Relaxed structures: Sr3Sn2O7

In Sr3Sn2O7, one O atom in 28 (site 1 of 4) was replaced by H, As or Br. All runs used one cell of 48 atoms, in which the atoms and the lattice relaxed.

Sr3Sn2O7 (Cmcm), relaxed in r2SCAN:
{"group": "Cmcm", "cell": {"a": 20.538, "b": 5.798, "c": 5.722}, "sites": [["O", "4c", 0, 0.3165, 0.25], ["O", "8e", 0.0843, 0, 0], ["O", "8e", 0.1103, 0.5, 0], ["O", "8g", 0.197, 0.1963, 0.25], ["Sn", "8g", 0.0985, 0.2511, 0.25], ["Sr", "4c", 0, 0.2468, 0.75], ["Sr", "8g", 0.1868, 0.2386, 0.75]]}

Sr3Sn2O7 (Cmcm), relaxed in r2SCAN+rVV10:
{"group": "Cmcm", "cell": {"a": 20.483, "b": 5.781, "c": 5.702}, "sites": [["O", "4c", 0, 0.3162, 0.25], ["O", "8e", 0.0842, 0, 0], ["O", "8e", 0.1101, 0.5, 0], ["O", "8g", 0.1972, 0.1969, 0.25], ["Sn", "8g", 0.0985, 0.251, 0.25], ["Sr", "4c", 0, 0.2472, 0.75], ["Sr", "8g", 0.1867, 0.239, 0.75]]}

H substituting for O (site 1 of 4) in Sr3Sn2O7 (Cmcm), 1 in 28, spin-polarized, relaxed in r2SCAN:
48
Lattice="0.0005 5.8314 5.7607 -0.0005 -5.8314 5.7607 10.252 -2.9149 0" pbc="T T T"
Sr 6.435 -1.56 1.44
Sn 2.042 -1.468 1.44
O 4.058 -1.166 1.44
Sr 0.002 1.368 1.44
O 2.218 -2.909 2.881
O 8.501 -2.915 2.864
O 1.749 0 2.865
O 7.904 -0.031 2.895
Sr 0 -1.417 4.222
O 0 1.892 4.181
O 4.041 -4.718 4.263
Sn 2.02 -4.368 4.323
Sr 6.418 -4.308 4.312
Sn 8.23 -1.453 4.321
Sr 3.832 -1.392 4.331
Sn 2.021 1.463 4.318
Sr 6.418 1.524 4.329
O 6.208 -1.804 4.386
O 4.042 1.114 4.378
Sr 0 4.414 4.419
O 0 -3.939 4.46
O 7.904 -5.863 5.746
O 8.594 -2.901 5.737
O 1.663 0.015 5.738
O 1.749 -5.831 5.776
O 2.34 -2.947 5.75
O 8.038 0.004 5.763
O 2.218 2.922 5.76
O 8.501 2.916 5.777
Sr 3.834 -4.461 7.201
Sn 8.207 -4.389 7.201
O 6.21 -4.009 7.201
H 0.033 -1.775 7.201
Sn 2.032 -1.477 7.201
Sr 6.416 -1.511 7.201
Sr 10.248 -1.442 7.201
O 4.029 -1.1 7.201
Sr 3.812 1.391 7.201
Sn 8.216 1.446 7.201
O 6.2 1.744 7.201
O 0.003 4.037 7.201
O 8.038 0.004 8.639
O 2.34 -2.947 8.651
O 8.594 -2.901 8.665
O 1.663 0.015 8.663
O 6.208 -1.804 10.016
Sn 8.23 -1.453 10.081
Sr 3.832 -1.392 10.071

H substituting for O (site 1 of 4) in Sr3Sn2O7 (Cmcm), 1 in 28, spin-polarized, relaxed in PBEsol:
48
Lattice="0.0002 5.84 5.7526 -0.0002 -5.84 5.7526 10.1981 -2.9196 0" pbc="T T T"
Sr 6.397 -1.567 1.438
Sn 2.041 -1.474 1.438
O 4.053 -1.124 1.438
Sr 0.002 1.365 1.438
O 2.269 -2.915 2.88
O 8.496 -2.919 2.857
O 1.701 0.001 2.858
O 7.831 -0.026 2.883
Sr 0 -1.405 4.207
O 0.001 1.948 4.174
O 4.033 -4.762 4.267
Sn 2.016 -4.374 4.318
Sr 6.378 -4.31 4.307
Sn 8.182 -1.455 4.313
Sr 3.819 -1.39 4.322
Sn 2.016 1.466 4.311
Sr 6.378 1.53 4.322
O 6.164 -1.843 4.367
O 4.033 1.078 4.362
Sr 0 4.435 4.422
O 0 -3.892 4.455
O 7.831 -5.866 5.746
O 2.364 -2.948 5.75
O 8.578 -2.914 5.731
O 1.624 0.008 5.733
O 2.269 2.925 5.749
O 1.7 -5.839 5.771
O 7.933 0.002 5.752
O 8.496 2.921 5.771
Sr 3.817 -4.477 7.191
Sn 8.152 -4.393 7.191
O 6.158 -3.982 7.191
H 0.008 -1.805 7.191
Sn 2.035 -1.476 7.191
Sr 6.377 -1.52 7.191
Sr 10.195 -1.469 7.191
O 4.029 -1.067 7.191
Sr 3.801 1.389 7.191
Sn 8.164 1.444 7.191
O 6.151 1.792 7.191
O 0.003 3.973 7.191
O 2.364 -2.948 8.632
O 8.578 -2.914 8.65
O 1.624 0.008 8.649
O 7.933 0.002 8.629
O 6.164 -1.843 10.014
Sn 8.182 -1.455 10.068
Sr 3.819 -1.39 10.06

H substituting for O (site 1 of 4) in Sr3Sn2O7 (Cmcm), 1 in 28, spin-polarized, relaxed in r2SCAN+rVV10:
48
Lattice="0.0009 5.8136 5.7391 -0.0009 -5.8136 5.7391 10.2229 -2.9052 0" pbc="T T T"
Sr 6.417 -1.554 1.435
Sn 2.036 -1.462 1.435
O 4.05 -1.167 1.435
Sr 0.001 1.371 1.435
O 2.205 -2.901 2.87
O 8.474 -2.905 2.854
O 1.745 0.001 2.855
O 7.879 -0.032 2.885
O 4.033 -4.7 4.245
Sr -0.001 -1.415 4.208
O 0.001 1.887 4.16
Sn 2.014 -4.355 4.307
Sr 6.4 -4.297 4.296
Sr 3.819 -1.389 4.315
Sn 8.206 -1.449 4.306
Sn 2.015 1.458 4.302
Sr 6.401 1.517 4.312
O 0 -3.927 4.449
O 6.185 -1.797 4.375
O 4.033 1.113 4.364
Sr 0 4.398 4.401
O 7.878 -5.845 5.724
O 2.334 -2.936 5.73
O 8.575 -2.892 5.715
O 1.655 0.014 5.718
O 8.022 0.005 5.742
O 2.206 2.913 5.738
O 1.744 -5.813 5.754
O 8.475 2.908 5.755
Sr 3.825 -4.445 7.174
Sn 8.186 -4.376 7.174
O 6.189 -3.996 7.174
H 0.053 -1.779 7.174
Sn 2.024 -1.471 7.174
Sr 6.397 -1.502 7.174
Sr 10.218 -1.43 7.174
O 4.019 -1.097 7.174
Sr 3.8 1.389 7.174
Sn 8.192 1.443 7.174
O 6.177 1.734 7.174
O 0.004 4.03 7.174
O 2.334 -2.936 8.618
O 8.575 -2.892 8.632
O 1.655 0.014 8.629
O 8.022 0.005 8.606
O 6.185 -1.797 9.972
Sr 3.819 -1.389 10.033
Sn 8.206 -1.449 10.042

As substituting for O (site 1 of 4) in Sr3Sn2O7 (Cmcm), 1 in 28, spin-polarized, relaxed in r2SCAN:
48
Lattice="-0.0002 5.8787 5.7594 0.0002 -5.8787 5.7594 10.4438 -2.9397 0" pbc="T T T"
Sr 6.556 -1.588 1.44
Sn 2.119 -1.523 1.44
O 4.144 -1.259 1.44
Sr 0.015 0.864 1.44
O 8.599 -2.967 2.876
O 2.219 -2.922 2.893
O 1.874 -0.032 2.876
O 7.852 0.036 2.917
O 4.117 -4.733 4.229
Sr 0.004 -1.427 4.194
O 0 1.839 4.196
Sn 2.091 -4.373 4.343
Sr 6.501 -4.293 4.257
Sr 3.946 -1.357 4.284
Sn 8.354 -1.429 4.287
Sn 2.09 1.506 4.296
O 0 -4.04 4.443
O 6.327 -1.796 4.357
O 4.117 1.146 4.41
Sr 6.501 1.586 4.382
Sr 0.004 4.451 4.445
O 7.852 -5.842 5.722
O 2.582 -2.915 5.724
O 8.642 -2.877 5.735
O 8.222 0.019 5.746
O 1.775 0.053 5.731
O 2.219 2.957 5.746
O 1.875 -5.911 5.763
O 8.599 2.912 5.763
As 10.431 -5.189 7.199
Sr 3.887 -4.52 7.199
Sn 8.128 -4.337 7.199
O 6.195 -3.923 7.199
Sr 6.551 -1.456 7.199
Sr 10.438 -1.544 7.199
Sn 2.293 -1.405 7.199
O 4.217 -0.969 7.199
Sn 8.342 1.423 7.199
Sr 3.903 1.477 7.199
O 6.328 1.724 7.199
O 0.006 4.14 7.199
O 2.582 -2.915 8.675
O 8.642 -2.877 8.663
O 8.222 0.019 8.652
O 1.775 0.053 8.667
O 6.327 -1.796 10.041
Sr 3.946 -1.357 10.115
Sn 8.354 -1.429 10.111

As substituting for O (site 1 of 4) in Sr3Sn2O7 (Cmcm), 1 in 28, spin-polarized, relaxed in PBEsol:
48
Lattice="-0.0014 5.8978 5.7543 0.0014 -5.8978 5.7543 10.3642 -2.9513 0" pbc="T T T"
Sr 6.504 -1.595 1.439
Sn 2.118 -1.532 1.439
O 4.134 -1.202 1.439
Sr 0.016 0.827 1.439
O 8.564 -2.991 2.883
O 2.277 -2.933 2.888
O 1.831 -0.045 2.884
O 7.751 0.034 2.914
O 4.1 -4.791 4.224
Sr 6.448 -4.303 4.246
Sr 0.004 -1.411 4.207
O 0 1.915 4.191
Sn 2.082 -4.384 4.339
O 6.265 -1.844 4.347
Sr 3.92 -1.356 4.271
Sn 8.283 -1.432 4.283
Sn 2.081 1.514 4.293
O 0.001 -3.983 4.44
O 4.098 1.106 4.407
Sr 6.447 1.595 4.385
Sr 0.002 4.487 4.424
O 1.832 -5.942 5.748
O 7.753 -5.863 5.717
O 2.606 -2.929 5.719
O 8.626 -2.881 5.731
O 8.085 0.014 5.744
O 1.71 0.059 5.728
O 8.563 2.906 5.748
O 2.275 2.965 5.743
As 10.351 -5.272 7.193
Sr 3.864 -4.54 7.193
Sn 8.069 -4.347 7.193
O 6.141 -3.903 7.193
Sr 10.357 -1.559 7.193
Sr 6.494 -1.474 7.193
Sn 2.273 -1.407 7.193
O 4.193 -0.942 7.193
Sn 8.264 1.421 7.193
Sr 3.875 1.471 7.193
O 6.257 1.783 7.193
O 0.005 4.106 7.193
O 8.085 0.014 8.641
O 2.606 -2.929 8.666
O 8.626 -2.881 8.655
O 1.71 0.059 8.658
O 6.265 -1.844 10.038
Sr 3.92 -1.356 10.115
Sn 8.283 -1.432 10.103

As substituting for O (site 1 of 4) in Sr3Sn2O7 (Cmcm), 1 in 28, spin-polarized, relaxed in r2SCAN+rVV10:
48
Lattice="-0.0001 5.8598 5.7366 0.0001 -5.8598 5.7366 10.4153 -2.93 0" pbc="T T T"
Sr 6.538 -1.585 1.434
Sn 2.112 -1.519 1.434
O 4.137 -1.267 1.434
Sr 0.016 0.864 1.434
O 8.571 -2.957 2.864
O 2.202 -2.913 2.883
O 1.874 -0.033 2.864
O 7.828 0.038 2.903
O 4.109 -4.714 4.21
Sr 6.483 -4.28 4.239
Sr 0.004 -1.424 4.18
O 0 1.829 4.168
Sn 2.084 -4.359 4.328
O 6.306 -1.786 4.344
Sr 3.935 -1.354 4.267
Sn 8.332 -1.424 4.268
Sn 2.084 1.501 4.277
O 0 -4.031 4.437
O 4.109 1.146 4.395
Sr 6.483 1.58 4.366
Sr 0.004 4.436 4.425
O 1.874 -5.893 5.741
O 7.828 -5.822 5.701
O 2.576 -2.905 5.703
O 8.622 -2.869 5.711
O 8.212 0.019 5.722
O 1.768 0.052 5.707
O 2.201 2.946 5.722
O 8.571 2.903 5.741
As 10.402 -5.171 7.171
Sr 3.878 -4.508 7.171
Sn 8.105 -4.321 7.171
O 6.174 -3.906 7.171
Sr 10.41 -1.533 7.171
Sn 2.287 -1.399 7.171
Sr 6.533 -1.445 7.171
O 4.209 -0.963 7.171
Sn 8.321 1.419 7.171
Sr 3.89 1.477 7.171
O 6.307 1.709 7.171
O 0.006 4.129 7.171
O 2.576 -2.905 8.638
O 8.622 -2.869 8.631
O 8.212 0.019 8.62
O 1.768 0.052 8.634
O 6.306 -1.786 9.998
Sr 3.935 -1.354 10.074
Sn 8.332 -1.424 10.073

Br substituting for O (site 1 of 4) in Sr3Sn2O7 (Cmcm), 1 in 28, relaxed in r2SCAN:
48
Lattice="0.0034 5.8465 5.7557 -0.0034 -5.8465 5.7557 10.5674 -2.9172 0" pbc="T T T"
Sr 6.632 -1.586 1.439
Sn 2.129 -1.51 1.439
O 4.188 -1.285 1.439
Sr 0.015 0.97 1.439
O 2.233 -2.913 2.894
O 8.729 -2.931 2.867
O 1.888 -0.014 2.864
O 7.977 0.05 2.885
O 4.155 -4.71 4.221
Sr 6.563 -4.294 4.227
Sr 0.008 -1.438 4.183
O 0.001 1.795 4.209
Sn 2.113 -4.369 4.325
O 6.409 -1.79 4.319
Sr 4.008 -1.375 4.257
Sn 8.453 -1.438 4.291
Sn 2.116 1.477 4.308
O -0.002 -4.051 4.425
O 4.159 1.137 4.413
Sr 6.566 1.552 4.406
Sr 0.012 4.409 4.45
O 7.974 -5.796 5.749
O 2.578 -2.883 5.747
O 8.325 0.017 5.739
O 2.236 2.934 5.74
O 1.884 -5.86 5.769
O 8.712 -2.909 5.766
O 1.806 -0.004 5.76
O 8.733 2.915 5.767
Br 10.554 -4.952 7.195
Sr 3.887 -4.526 7.195
Sn 8.071 -4.316 7.195
O 6.153 -3.872 7.195
Sr 10.564 -1.508 7.195
Sn 2.468 -1.39 7.195
Sr 6.653 -1.42 7.195
O 4.368 -0.898 7.195
Sn 8.46 1.432 7.195
Sr 3.982 1.525 7.195
O 6.423 1.729 7.195
O 0.011 4.144 7.195
O 2.578 -2.883 8.642
O 8.712 -2.909 8.623
O 1.806 -0.004 8.63
O 8.325 0.017 8.65
O 6.409 -1.79 10.07
Sr 4.008 -1.375 10.132
Sn 8.453 -1.438 10.098

Br substituting for O (site 1 of 4) in Sr3Sn2O7 (Cmcm), 1 in 28, relaxed in PBEsol:
48
Lattice="0.0026 5.8562 5.7469 -0.0026 -5.8562 5.7469 10.498 -2.9235 0" pbc="T T T"
Sr 6.581 -1.583 1.437
Sn 2.125 -1.516 1.437
O 4.178 -1.229 1.437
Sr 0.016 0.942 1.437
O 2.298 -2.917 2.891
O 8.714 -2.946 2.871
O 1.838 -0.019 2.866
O 7.884 0.055 2.882
O 4.139 -4.76 4.224
Sr 6.512 -4.299 4.215
Sr 0.009 -1.425 4.194
Sr 3.989 -1.374 4.239
O 0.001 1.854 4.227
Sn 2.104 -4.375 4.316
O 6.357 -1.835 4.295
Sn 8.392 -1.44 4.284
Sn 2.107 1.481 4.304
O -0.002 -4.002 4.393
O 4.141 1.096 4.397
Sr 6.515 1.557 4.406
Sr 0.011 4.431 4.427
O 7.881 -5.802 5.739
O 2.602 -2.883 5.737
O 8.194 0.013 5.73
O 2.301 2.939 5.73
O 8.717 2.91 5.75
O 1.835 -5.876 5.754
O 8.696 -2.917 5.761
O 1.749 -0.007 5.754
Br 10.484 -5.015 7.184
Sr 3.864 -4.534 7.184
Sn 8.013 -4.318 7.184
O 6.099 -3.842 7.184
Sr 10.491 -1.536 7.184
Sn 2.457 -1.387 7.184
Sr 6.604 -1.433 7.184
O 4.352 -0.862 7.184
Sn 8.395 1.429 7.184
Sr 3.965 1.527 7.184
O 6.364 1.785 7.184
O 0.011 4.094 7.184
O 2.602 -2.883 8.63
O 8.696 -2.917 8.606
O 1.749 -0.007 8.613
O 8.194 0.013 8.637
O 6.357 -1.835 10.072
Sr 3.989 -1.374 10.128
Sn 8.392 -1.44 10.083

Br substituting for O (site 1 of 4) in Sr3Sn2O7 (Cmcm), 1 in 28, relaxed in r2SCAN+rVV10:
48
Lattice="0.0038 5.8286 5.7343 -0.0038 -5.8286 5.7343 10.5337 -2.9076 0" pbc="T T T"
Sr 6.612 -1.583 1.434
Sn 2.121 -1.505 1.434
O 4.18 -1.291 1.434
Sr 0.016 0.971 1.434
O 2.215 -2.905 2.883
O 8.696 -2.922 2.856
O 1.886 -0.016 2.854
O 7.953 0.05 2.874
O 4.145 -4.692 4.203
Sr 6.542 -4.282 4.211
Sr 0.007 -1.433 4.171
Sr 3.994 -1.373 4.243
O 0.001 1.788 4.181
Sn 2.104 -4.356 4.311
O 6.385 -1.78 4.31
Sn 8.428 -1.433 4.274
Sn 2.108 1.472 4.29
O -0.003 -4.04 4.42
O 4.149 1.137 4.398
Sr 6.546 1.546 4.391
Sr 0.011 4.395 4.43
O 1.882 -5.844 5.748
O 7.949 -5.778 5.728
O 2.567 -2.876 5.727
O 8.692 -2.9 5.743
O 1.795 -0.004 5.736
O 8.311 0.017 5.717
O 2.219 2.923 5.718
O 8.699 2.907 5.746
Br 10.519 -4.935 7.168
Sr 3.874 -4.515 7.168
Sn 8.045 -4.299 7.168
O 6.129 -3.855 7.168
Sr 10.531 -1.495 7.168
Sn 2.459 -1.385 7.168
Sr 6.633 -1.409 7.168
O 4.356 -0.893 7.168
Sn 8.435 1.428 7.168
Sr 3.967 1.525 7.168
O 6.398 1.715 7.168
O 0.011 4.134 7.168
O 2.567 -2.876 8.609
O 8.692 -2.9 8.593
O 1.795 -0.004 8.6
O 8.311 0.017 8.618
O 6.385 -1.78 10.025
Sr 3.994 -1.373 10.093
Sn 8.428 -1.433 10.062
